Relaxed structures: Fe11Co2Pt2Ni

One point defect at a time was put into Fe11Co2Pt2Ni: Fe vacancy (next to 8 Fe); Co vacancy (site 1 of 2); Ni-on-Pt antisite (next to 2 Co, 10 Fe and 2 Ni). The perfect cell has 32 atoms. Its lattice was held, and the atoms relaxed.

Fe11Co2Pt2Ni (Pmm2), spin-polarized, relaxed in r2SCAN:
{"group": "Pmm2", "cell": {"a": 4.098, "b": 5.831, "c": 8.239}, "sites": [["Co", "1c", 0.5, 0, 0.746], ["Co", "1d", 0.5, 0.5, 0.2507], ["Fe", "1a", 0, 0, 0.0026], ["Fe", "1b", 0, 0.5, 0.5022], ["Fe", "1b", 0, 0.5, 0.9976], ["Fe", "2g", 0, 0.2334, 0.7513], ["Fe", "2g", 0, 0.2675, 0.2493], ["Fe", "2h", 0.5, 0.2492, 0.0004], ["Fe", "2h", 0.5, 0.2534, 0.4999], ["Ni", "1a", 0, 0, 0.4947], ["Pt", "1c", 0.5, 0, 0.2532], ["Pt", "1d", 0.5, 0.5, 0.7512]]}

Fe11Co2Pt2Ni (Pmm2), spin-polarized, relaxed in PBEsol:
{"group": "Pmm2", "cell": {"a": 4.03, "b": 5.78, "c": 8.124}, "sites": [["Co", "1a", 0, 0, 0.7499], ["Co", "1b", 0, 0.5, 0.2513], ["Fe", "1c", 0.5, 0, 0.0049], ["Fe", "1d", 0.5, 0.5, 0.5027], ["Fe", "1d", 0.5, 0.5, 0.9956], ["Fe", "2g", 0, 0.2493, 0.0012], ["Fe", "2g", 0, 0.2516, 0.5024], ["Fe", "2h", 0.5, 0.2293, 0.7504], ["Fe", "2h", 0.5, 0.2699, 0.2479], ["Ni", "1c", 0.5, 0, 0.4852], ["Pt", "1a", 0, 0, 0.2543], ["Pt", "1b", 0, 0.5, 0.7521]]}

A neutral Fe vacancy (next to 8 Fe) in Fe11Co2Pt2Ni (Pmm2), 32-atom cell, spin-polarized, relaxed in r2SCAN:
{"group": "Fmm2", "cell": {"a": 8.195, "b": 11.662, "c": 16.477}, "sites": [["Co", "8b", 0.25, 0.25, 0.3756], ["Co", "8d", 0.2489, 0, 0.6277], ["Fe", "4a", 0, 0, 0.4986], ["Fe", "8c", 0, 0.1141, 0.1206], ["Fe", "8c", 0, 0.1165, 0.6248], ["Fe", "8c", 0, 0.1326, 0.8793], ["Fe", "8c", 0, 0.1339, 0.3751], ["Fe", "8c", 0, 0.2474, 0.5013], ["Fe", "8c", 0, 0.2495, 0.7492], ["Fe", "16e", 0.2422, 0.1209, 0.0002], ["Fe", "16e", 0.2497, 0.1274, 0.2498], ["Ni", "4a", 0, 0, 0.2499], ["Ni", "4a", 0, 0, 0.7546], ["Pt", "8b", 0.25, 0.25, 0.1235], ["Pt", "8d", 0.2491, 0, 0.3728]]}

A neutral Fe vacancy (next to 8 Fe) in Fe11Co2Pt2Ni (Pmm2), 32-atom cell, spin-polarized, relaxed in PBEsol:
{"group": "Fmm2", "cell": {"a": 8.059, "b": 11.56, "c": 16.248}, "sites": [["Co", "8b", 0.25, 0.25, 0.3755], ["Co", "8d", 0.248, 0, 0.6279], ["Fe", "4a", 0, 0, 0.4978], ["Fe", "8c", 0, 0.1108, 0.1197], ["Fe", "8c", 0, 0.1146, 0.6249], ["Fe", "8c", 0, 0.1339, 0.8798], ["Fe", "8c", 0, 0.1344, 0.3752], ["Fe", "8c", 0, 0.2454, 0.5019], ["Fe", "8c", 0, 0.2499, 0.7485], ["Fe", "16e", 0.2418, 0.1206, 0.0001], ["Fe", "16e", 0.2498, 0.1274, 0.749], ["Ni", "4a", 0, 0, 0.2528], ["Ni", "4a", 0, 0, 0.7586], ["Pt", "8b", 0.25, 0.25, 0.1228], ["Pt", "8d", 0.2491, 0, 0.3723]]}

A neutral Co vacancy (site 1 of 2) in Fe11Co2Pt2Ni (Pmm2), 32-atom cell, spin-polarized, relaxed in r2SCAN:
{"group": "Fmm2", "cell": {"a": 8.195, "b": 11.662, "c": 16.477}, "sites": [["Co", "4a", 0, 0, 0.3766], ["Co", "8c", 0, 0.2498, 0.1246], ["Fe", "8b", 0.25, 0.25, 0.2522], ["Fe", "8b", 0.25, 0.25, 0.4987], ["Fe", "8c", 0, 0.1225, 0.7528], ["Fe", "8c", 0, 0.1246, 0.2496], ["Fe", "8c", 0, 0.1249, 0.9972], ["Fe", "8c", 0, 0.1257, 0.5004], ["Fe", "8d", 0.2484, 0, 0.2477], ["Fe", "16e", 0.2422, 0.1132, 0.8741], ["Fe", "16e", 0.25, 0.1343, 0.6255], ["Ni", "8d", 0.2487, 0, 0.5033], ["Pt", "4a", 0, 0, 0.1221], ["Pt", "4a", 0, 0, 0.6251], ["Pt", "8c", 0, 0.2468, 0.3748]]}

A neutral Co vacancy (site 1 of 2) in Fe11Co2Pt2Ni (Pmm2), 32-atom cell, spin-polarized, relaxed in PBEsol:
{"group": "Fmm2", "cell": {"a": 8.059, "b": 11.56, "c": 16.248}, "sites": [["Co", "4a", 0, 0, 0.3751], ["Co", "8c", 0, 0.2498, 0.1243], ["Fe", "8b", 0.25, 0.25, 0.2532], ["Fe", "8b", 0.25, 0.25, 0.4978], ["Fe", "8c", 0, 0.123, 0.7537], ["Fe", "8c", 0, 0.1236, 0.2485], ["Fe", "8c", 0, 0.1239, 0.5002], ["Fe", "8c", 0, 0.1259, 0.9956], ["Fe", "8d", 0.2478, 0, 0.2454], ["Fe", "16e", 0.2367, 0.1086, 0.8742], ["Fe", "16e", 0.2499, 0.1357, 0.1262], ["Ni", "8d", 0.25, 0, 0.0079], ["Pt", "4a", 0, 0, 0.1204], ["Pt", "4a", 0, 0, 0.6262], ["Pt", "8c", 0, 0.2424, 0.3743]]}

A neutral Ni-on-Pt antisite (next to 2 Co, 10 Fe and 2 Ni) in Fe11Co2Pt2Ni (Pmm2), 32-atom cell, spin-polarized, relaxed in r2SCAN (doubtful: the result may have an error that comes from the set-up or the analysis):
{"group": "Fmm2", "cell": {"a": 8.195, "b": 11.662, "c": 16.477}, "sites": [["Co", "4a", 0, 0, 0.3764], ["Co", "4a", 0, 0, 0.8776], ["Co", "8c", 0, 0.2495, 0.6246], ["Fe", "8b", 0.25, 0.25, 0.2505], ["Fe", "8b", 0.25, 0.25, 0.4994], ["Fe", "8c", 0, 0.1225, 0.247], ["Fe", "8c", 0, 0.1243, 0.0032], ["Fe", "8c", 0, 0.1248, 0.7497], ["Fe", "8c", 0, 0.1269, 0.5002], ["Fe", "8d", 0.249, 0, 0.2482], ["Fe", "16e", 0.2439, 0.1309, 0.1253], ["Fe", "16e", 0.25, 0.1171, 0.8742], ["Ni", "4a", 0, 0, 0.1237], ["Ni", "8d", 0.2477, 0, 0.0029], ["Pt", "4a", 0, 0, 0.6236], ["Pt", "8c", 0, 0.2499, 0.8746]]}

A neutral Ni-on-Pt antisite (next to 2 Co, 10 Fe and 2 Ni) in Fe11Co2Pt2Ni (Pmm2), 32-atom cell, spin-polarized, relaxed in PBEsol (doubtful: the result may have an error that comes from the set-up or the analysis):
{"group": "Fmm2", "cell": {"a": 8.059, "b": 11.56, "c": 16.248}, "sites": [["Co", "4a", 0, 0, 0.3727], ["Co", "4a", 0, 0, 0.8773], ["Co", "8c", 0, 0.2469, 0.6245], ["Fe", "8b", 0.25, 0.25, 0.2513], ["Fe", "8b", 0.25, 0.25, 0.4994], ["Fe", "8c", 0, 0.1229, 0.2458], ["Fe", "8c", 0, 0.1242, 0.7498], ["Fe", "8c", 0, 0.1242, 0.4983], ["Fe", "8c", 0, 0.125, 0.0032], ["Fe", "8d", 0.2488, 0, 0.2473], ["Fe", "16e", 0.2426, 0.1317, 0.126], ["Fe", "16e", 0.2496, 0.1151, 0.3747], ["Ni", "4a", 0, 0, 0.1223], ["Ni", "8d", 0.2453, 0, 0.0072], ["Pt", "4a", 0, 0, 0.6233], ["Pt", "8c", 0, 0.2498, 0.8741]]}
